Relaxed structures: GeSiN2O

The amount of Al in GeSiN2O was varied, by putting it in place of one Si atom in cells of 30 and 20 atoms. In each cell the atoms and the lattice relaxed.

Al substituting for Si in GeSiN2O (Cm), 16.7% Al, spin-polarized, relaxed in PBEsol (GPAW):
30
Lattice="-2.8695 4.6274 5.0624 -2.8531 -4.6029 5.0495 5.6777 -0.003 5.0305" pbc="T T T"
N -0.789 -1.848 3.086
N -0.798 1.906 3.082
O 1.468 0.008 3.673
Ge -2.007 -2.96 3.908
Ge 0.839 -1.642 3.934
Ge 0.834 1.658 3.909
Ge -2.036 3.003 3.909
N -2.213 -2.572 5.711
N 0.623 -2.152 5.706
N 0.657 2.165 5.663
N -2.305 2.577 5.671
O -1.076 -0.102 5.922
O 4.512 0.026 6.068
Si -0.898 -1.636 6.398
Al -0.949 1.557 6.419
N 2.039 -2.729 8.118
N -0.796 -1.864 8.107
N 2.024 2.745 8.096
N -0.835 1.85 8.224
O -4.251 0.034 8.644
O 1.467 0.03 8.711
Ge 0.825 -1.614 8.942
Ge 0.805 1.669 8.98
N 0.635 -2.072 10.735
N 0.602 2.141 10.771
O -1.053 0.022 11.098
Si -0.891 -1.579 11.445
Si 1.928 -2.993 11.464
Si -0.911 1.617 11.477
Si 1.901 3.064 11.474

Al substituting for Si in GeSiN2O (Cm), 25% Al, spin-polarized, relaxed in PBEsol (GPAW):
20
Lattice="-5.705 0.0088 0.0124 2.8486 -4.6351 5.0466 2.8345 4.6513 5.0693" pbc="T T T"
O -1.069 -0.11 0.888
N -3.633 -2.702 3.092
N -0.783 -1.883 3.052
N -3.642 2.761 3.098
N -0.814 1.893 3.178
O 1.455 0.031 3.614
Ge -2.002 -2.95 3.924
Ge 0.828 -1.612 3.894
Ge 0.824 1.67 3.94
Ge -2.02 3.016 3.962
N -2.177 -2.455 5.691
N 0.58 -2.051 5.666
N 0.65 2.059 5.747
N -2.214 2.516 5.739
O -1.119 0.041 6.133
Al 1.923 -3.089 6.426
Si -0.898 -1.558 6.435
Si 1.956 3.004 6.418
Si -0.891 1.637 6.461
O 1.43 0.039 8.739
